Relaxed structures: HgSe

In HgSe, one Hg atom in 12 was replaced by B, Na or Re. All runs used one cell of 24 atoms, in which the atoms and the lattice relaxed.

B substituting for Hg in HgSe (P3221), 1 in 12, relaxed in r2SCAN:
24
Lattice="4.4659 -7.2802 0.0404 4.4659 7.2802 -0.0404 0 -0.0516 9.8321" pbc="T T T"
Hg 4.032 -1.138 0.132
Hg 1.692 2.539 0.124
Se 4.263 3.656 1.437
Se 2.34 -0.009 1.639
Se 6.874 -0.009 1.639
Se 4.263 -3.673 1.84
Hg 4.032 1.121 3.145
Hg 1.692 -2.556 3.153
Hg 5.982 -2.666 3.316
Hg 8.419 0.721 3.486
Se 5.702 1.895 4.847
Se 7.691 -1.966 4.97
Se 3.027 -1.27 5.295
Se 0.97 1.422 5.379
Hg 3.356 3.199 6.277
B 1.856 -0.034 6.555
Hg 5.843 -0.034 6.555
Hg 3.356 -3.268 6.832
Se 0.97 -1.49 7.731
Se 3.027 1.202 7.815
Se 7.691 1.897 8.139
Se 5.702 -1.964 8.262
Hg 8.419 -0.79 9.623
Hg 5.982 2.597 9.794

B substituting for Hg in HgSe (P3221), 1 in 12, relaxed in PBEsol:
24
Lattice="4.2549 -7.0691 0.0222 4.2549 7.0691 -0.0222 0 -0.0264 9.6624" pbc="T T T"
Hg 5.687 -4.633 0.025
Hg 5.698 2.411 0.026
Hg 3.652 -1.2 0.093
Se 3.908 3.576 1.316
Se 1.983 -0.004 1.61
Se 6.379 -0.004 1.61
Se 3.908 -3.584 1.905
Hg 3.652 1.191 3.128
Hg 5.698 -2.42 3.195
Hg 5.687 4.625 3.196
Hg 3.694 -6.114 3.42
Se 5.458 2.046 4.689
Se 7.422 -1.716 4.872
Se 3.088 -1.214 5.152
Se 1.091 1.472 5.271
Hg 3.375 3.263 6.271
B 1.941 -0.018 6.442
Hg 5.666 -0.018 6.442
Hg 3.375 -3.298 6.612
Se 1.091 -1.507 7.612
Se 3.088 1.179 7.731
Se 7.422 1.68 8.012
Se 5.458 -2.082 8.194
Hg 3.694 6.079 9.464

B substituting for Hg in HgSe (P3221), 1 in 12, relaxed in r2SCAN+rVV10:
24
Lattice="4.3125 -7.1533 0.0169 4.3125 7.1533 -0.0169 0 -0.0195 9.73" pbc="T T T"
Hg 3.779 -1.171 0.103
Hg 1.51 2.495 0.066
Se 3.988 3.61 1.351
Se 2.107 -0.003 1.622
Se 6.521 -0.003 1.622
Se 3.988 -3.617 1.892
Hg 3.779 1.165 3.14
Hg 1.51 -2.501 3.178
Hg 5.748 -2.534 3.273
Hg 8.095 0.855 3.419
Se 5.536 1.973 4.763
Se 7.498 -1.822 4.898
Se 3.05 -1.235 5.196
Se 1.045 1.461 5.299
Hg 3.367 3.262 6.309
B 1.908 -0.013 6.487
Hg 5.728 -0.013 6.487
Hg 3.367 -3.288 6.664
Se 1.045 -1.487 7.674
Se 3.05 1.209 7.777
Se 7.498 1.796 8.076
Se 5.536 -1.999 8.21
Hg 8.095 -0.881 9.554
Hg 5.748 2.508 9.7

Na substituting for Hg in HgSe (P3221), 1 in 12, relaxed in r2SCAN:
24
Lattice="4.33 -7.465 0.1412 4.33 7.465 -0.1412 0 -0.1819 10.0305" pbc="T T T"
Hg 3.699 6.3 -0.044
Se 4.325 -3.622 1.658
Se 2.1 -0.03 1.672
Se 6.442 -0.03 1.672
Se 4.325 3.562 1.685
Hg 5.883 4.71 3.274
Hg 3.699 -6.36 3.387
Hg 3.591 1.079 3.385
Hg 5.862 -2.772 3.501
Se 5.41 -5.477 4.963
Se 5.374 1.78 5.04
Se 3.289 5.541 4.992
Se 3.238 -1.937 5.083
Hg 3.514 -3.898 6.687
Na 1.395 -0.121 6.687
Hg 5.614 -0.121 6.687
Hg 3.514 3.655 6.687
Se 5.374 -2.022 8.334
Se 3.238 1.695 8.291
Se 3.289 -5.784 8.382
Se 5.41 5.235 8.411
Hg 5.862 2.529 9.873
Hg 3.591 -1.322 9.988
Hg 5.883 -4.952 10.1

Na substituting for Hg in HgSe (P3221), 1 in 12, relaxed in PBEsol:
24
Lattice="4.1931 -7.2987 0.0699 4.1931 7.2987 -0.0699 0 -0.0857 9.8393" pbc="T T T"
Hg 3.519 6.067 0.011
Se 4.06 -3.573 1.588
Se 1.946 -0.014 1.64
Se 6.135 -0.014 1.64
Se 4.06 3.545 1.691
Hg 3.519 -6.095 3.269
Hg 1.439 -2.516 3.306
Hg 3.433 1.199 3.327
Hg 5.59 -2.542 3.376
Se 5.295 -5.216 4.812
Se 3.217 -1.751 4.931
Se 5.292 1.875 4.937
Se 3.241 5.535 4.914
Hg 3.516 -3.711 6.555
Na 1.36 -0.057 6.56
Hg 5.605 -0.057 6.56
Hg 3.516 3.597 6.564
Se 3.241 -5.649 8.205
Se 5.292 -1.989 8.182
Se 3.217 1.637 8.188
Se 5.295 5.102 8.307
Hg 5.59 2.428 9.743
Hg 3.433 -1.313 9.792
Hg 1.439 2.402 9.813

Na substituting for Hg in HgSe (P3221), 1 in 12, relaxed in r2SCAN+rVV10:
24
Lattice="4.2316 -7.3324 0.1024 4.2316 7.3324 -0.1024 0 -0.1284 9.9326" pbc="T T T"
Hg 3.578 6.13 -0.017
Se 4.15 -3.577 1.626
Se 1.998 -0.021 1.655
Se 6.228 -0.021 1.655
Se 4.15 3.534 1.685
Hg 3.578 -6.173 3.328
Hg 1.486 -2.602 3.353
Hg 5.681 -2.607 3.435
Hg 3.489 1.139 3.356
Se 5.327 -5.304 4.891
Se 3.2 -1.801 5.016
Se 5.315 1.831 4.984
Se 3.264 5.522 4.951
Hg 3.494 -3.771 6.623
Na 1.32 -0.086 6.622
Hg 5.58 -0.086 6.622
Hg 3.494 3.6 6.621
Se 3.2 1.63 8.227
Se 3.264 -5.694 8.293
Se 5.315 -2.002 8.26
Se 5.327 5.133 8.353
Hg 5.681 2.436 9.808
Hg 3.489 -1.31 9.887
Hg 1.486 2.43 9.891

Na substituting for Hg in HgSe (P3221), 1 in 12, relaxed in HSE06:
24
Lattice="4.3709 -7.5851 0.1386 4.3709 7.5851 -0.1386 0 -0.1822 9.9852" pbc="T T T"
Hg 3.734 6.428 -0.037
Se 4.396 -3.664 1.64
Se 2.142 -0.03 1.664
Se 6.526 -0.03 1.664
Se 4.396 3.604 1.689
Hg 5.94 4.757 3.272
Hg 3.734 -6.489 3.365
Hg 3.611 1.113 3.363
Hg 5.917 -2.853 3.497
Se 5.437 -5.602 4.929
Se 5.387 1.778 5.026
Se 3.296 5.594 4.97
Se 3.273 -2.03 5.051
Hg 3.555 -3.985 6.639
Na 1.5 -0.121 6.657
Hg 5.64 -0.121 6.657
Hg 3.555 3.742 6.675
Se 3.296 -5.837 8.344
Se 5.387 -2.021 8.288
Se 3.273 1.787 8.262
Se 5.437 5.359 8.384
Hg 5.917 2.61 9.817
Hg 5.94 -5 10.042
Hg 3.611 -1.356 9.95

Re substituting for Hg in HgSe (P3221), 1 in 12, spin-polarized, relaxed in r2SCAN:
24
Lattice="4.4764 -7.0471 0.4782 4.4764 7.0471 -0.4782 0 -0.627 10.1132" pbc="T T T"
Hg 3.982 5.735 -0.29
Hg 5.938 -4.496 0.365
Se 4.592 3.145 1.125
Se 2.2 -0.105 1.686
Se 6.835 -0.105 1.686
Se 4.592 -3.354 2.246
Hg 5.938 4.287 3.006
Hg 3.824 0.664 3.429
Hg 3.982 -5.944 3.661
Hg 6.402 -2.323 3.683
Se 5.587 1.443 5.031
Se 3.666 5.008 5.043
Se 2.655 -1.567 5.451
Se 5.511 -5.525 5.594
Hg 3.693 -3.692 6.695
Re 0.871 -0.418 6.742
Hg 5.826 -0.418 6.742
Hg 3.693 2.856 6.79
Se 5.511 4.689 7.89
Se 2.655 0.731 8.034
Se 3.666 -5.844 8.441
Se 5.587 -2.279 8.454
Hg 6.402 1.487 9.801
Hg 3.824 -1.5 10.056

Re substituting for Hg in HgSe (P3221), 1 in 12, spin-polarized, relaxed in PBEsol:
24
Lattice="4.2456 -7.0569 0.3584 4.2456 7.0569 -0.3584 0 -0.4722 9.8758" pbc="T T T"
Hg 3.632 5.623 -0.174
Hg 5.699 -4.634 0.361
Se 4.197 3.186 1.215
Se 1.96 -0.079 1.646
Se 6.302 -0.079 1.646
Se 4.197 -3.344 2.077
Hg 5.699 4.477 2.931
Hg 3.581 0.884 3.339
Hg 3.632 -5.78 3.466
Hg 5.913 -2.189 3.582
Se 5.414 1.622 4.926
Se 3.587 5.127 4.926
Se 5.297 -5.449 5.336
Se 2.677 -1.427 5.313
Hg 3.547 -3.617 6.541
Re 0.871 -0.315 6.584
Hg 5.674 -0.315 6.584
Hg 3.547 2.987 6.627
Se 5.297 4.819 7.832
Se 2.677 0.797 7.855
Se 3.587 -5.756 8.241
Se 5.414 -2.252 8.242
Hg 5.913 1.559 9.585
Hg 3.581 -1.514 9.829

Re substituting for Hg in HgSe (P3221), 1 in 12, spin-polarized, relaxed in r2SCAN+rVV10:
24
Lattice="4.3196 -7.0423 0.3837 4.3196 7.0423 -0.3837 0 -0.5015 9.9582" pbc="T T T"
Hg 3.751 5.714 -0.223
Hg 5.782 -4.57 0.347
Se 4.319 3.184 1.201
Se 2.045 -0.084 1.66
Se 6.471 -0.084 1.66
Se 4.319 -3.351 2.118
Hg 5.782 4.403 2.972
Hg 3.673 0.83 3.352
Hg 3.751 -5.881 3.542
Hg 6.045 -2.262 3.632
Se 5.472 1.567 4.957
Se 3.606 5.087 4.958
Se 5.376 -5.44 5.398
Se 2.683 -1.476 5.35
Hg 3.598 -3.633 6.587
Re 0.884 -0.334 6.639
Hg 5.663 -0.334 6.639
Hg 3.598 2.964 6.691
Se 2.683 0.807 7.927
Se 5.376 4.771 7.88
Se 3.606 -5.755 8.319
Se 5.472 -2.236 8.321
Hg 6.045 1.593 9.645
Hg 3.673 -1.499 9.926

Re substituting for Hg in HgSe (P3221), 1 in 12, spin-polarized, relaxed in HSE06:
24
Lattice="4.7287 -6.9332 0.5666 4.7287 6.9332 -0.5666 0 -0.7371 10.2112" pbc="T T T"
Hg 4.421 5.605 -0.325
Hg 6.211 -4.275 0.385
Se 5.06 2.982 1.029
Se 2.336 -0.123 1.702
Se 7.497 -0.123 1.702
Se 5.06 -3.227 2.374
Hg 6.211 4.029 3.019
Hg 3.923 0.407 3.542
Hg 4.421 -5.851 3.729
Hg 7.021 -2.3 3.675
Se 5.677 1.291 5.057
Se 3.722 4.918 5.176
Se 2.587 -1.663 5.492
Se 5.748 -5.458 5.793
Hg 3.913 -3.622 6.768
Re 0.825 -0.491 6.807
Hg 6.268 -0.491 6.807
Hg 3.913 2.639 6.847
Se 5.748 4.475 7.821
Se 2.587 0.68 8.123
Se 3.722 -5.9 8.438
Se 5.677 -2.274 8.558
Hg 7.021 1.317 9.94
Hg 3.923 -1.39 10.073
